Monoclinic RbKTl2Au4Te4 from first principles

This crystal was derived from KTlAu2Te2 (P-3m1) by replacing 50% of the K by Rb in an ordered pattern.

How was it computed?
r2SCAN: meta-GGA DFT (our DFT code), gave the structure
PBEsol: plane-wave DFT (our DFT code), relaxed for itself
PET-MAD-S 1.6: machine-learned potential, relaxed for itself

Computing times, on virtual CPUs of a shared AMD EPYC server
Method | k-points | One run
r2SCAN (our DFT code) | 7×7×7 | 3.2 min on 2 CPUs
PBEsol (our DFT code) | 7×7×7 | 2.1 min on 2 CPUs
LAK (VASP) | 7×7×7 | not given
TM (VASP) | 7×7×7 | not given
HSE06 (VASP) | 6×6×6 | not given
HSE03 (VASP) | 4×4×4 | not given
PET-MAD-S 1.6 | n/a | under 1 s on 1 CPU
One run is the wall time to compute the 12-atom cell from scratch, at fixed geometry with those k-points, plus any analysis of its bands, orbitals and charges, which differs between methods. HSE06 (VASP) takes its exact exchange from every second k-point along each axis.

What does the calculation predict?
Property | r2SCAN | PBEsol | PET-MAD-S 1.6
Formation energy (eV/atom) | −0.501 | −0.379 | −0.498
Volume per atom (Å³) | 31.49 | 30.19 | 31.41
Bulk modulus (GPa) | n/a | 35 | 33
Shear modulus (GPa) | n/a | 15 | 15
Debye temperature from elasticity (K) | n/a | 142 | 145

It has no band gap in r2SCAN.

What is known of its stability?
At 0 K, r2SCAN finds no imaginary vibration at the zone centre.

Where are the atoms?
The crystal is monoclinic (C2/m). Its primitive cell in POSCAR format:
RbKTl2Au4Te4
1.0
-4.7179 0 0
0 8.1448 -0.0051
2.359 -4.0665 -9.8298
Rb K Te Au Tl
1 1 4 4 2
Direct
0 0 0
0.5 0.5 0
0.6294 0.9626 0.2588
0.1264 0.4614 0.2529
0.3706 0.0374 0.7412
0.8736 0.5386 0.7471
0.8666 0.1987 0.7332
0.3671 0.6984 0.7342
0.1334 0.8013 0.2668
0.6329 0.3016 0.2658
0.7498 0.7483 0.4997
0.2502 0.2517 0.5003